Tetragonal Os4Pt5 from first principles

Os4Pt5 was derived from Ru4Pt5 (I4/mmm) by replacing Ru by Os.

The geometry is from PBEsol (our DFT code, 420 eV cutoff) under symmetry constraints. Single-point runs followed with the hybrid HISS (our DFT code). Values from the hybrid HSE06 (our DFT code) and the machine-learned potential PET-OMat-S follow a separate relaxation.

Computing times, on virtual CPUs of a shared AMD EPYC server
Method | k-points | One run
PBEsol (our DFT code) | 9×9×9 | 59 s on 1 CPU
r2SCAN (VASP) | 9×9×9 | not given
HISS (our DFT code) | 9×9×9 | 41 s on 16 CPUs
HSE06 (our DFT code) | 9×9×9 | 51 s on 16 CPUs
PET-OMat-S | n/a | under 1 s on 1 CPU
One run is the wall time to compute the 9-atom cell from scratch, at fixed geometry with those k-points, plus any analysis of its bands, orbitals and charges, which differs between methods.

HSE06 tends to make a metal's bands too wide and its moments too large, so a GGA is often nearer to measurement. HISS tends to make a metal's bands too wide and its moments too large, so a GGA is often nearer to measurement. HISS is a doubly range-separated hybrid on PBE, with exact exchange only at middle range. The density of states is a broadened average over interpolated bands, and can be 20% or more from the value at the Fermi level itself.

The crystal is tetragonal (I4/mmm). Its primitive cell in fractional coordinates:
a, b, c = 6.143, 6.143, 6.143 Å; α, β, γ = 95.63°, 95.63°, 143.51°
Os 0 0.346 0.346
Os 0 0.654 0.654
Os 0.346 0 0.346
Os 0.654 0 0.654
Pt 0 0 0
Pt 0.3299 0.3299 0.6597
Pt 0.6701 0.6701 0.3403
Pt 0.3299 0.6701 0
Pt 0.6701 0.3299 0

Formation energy (eV/atom): PBEsol gives 0.071, HSE06 gives 0.084, PET-OMat-S gives 0.059
Volume per atom (Å³): PBEsol gives 14.55, HSE06 gives 14.55, PET-OMat-S gives 15.08
Bulk modulus (GPa): PBEsol gives 334, PET-OMat-S gives 282
Density of states at E_F (states/eV per atom): PBEsol gives 0.95, HSE06 gives 0.68, HISS gives 0.64
Shear modulus (GPa): PBEsol gives 162, PET-OMat-S gives 130
Debye temperature from elasticity (K): PBEsol gives 370, PET-OMat-S gives 333
Highest phonon at Γ (cm⁻¹): PBEsol gives 236, PET-OMat-S gives 223

It has no band gap in PBEsol, and the states at the Fermi level are mainly Os d and Pt d. It has none in HISS or HSE06 either.

At 0 K, PBEsol finds no imaginary vibration at the zone centre. In PBEsol it is unstable against its elements.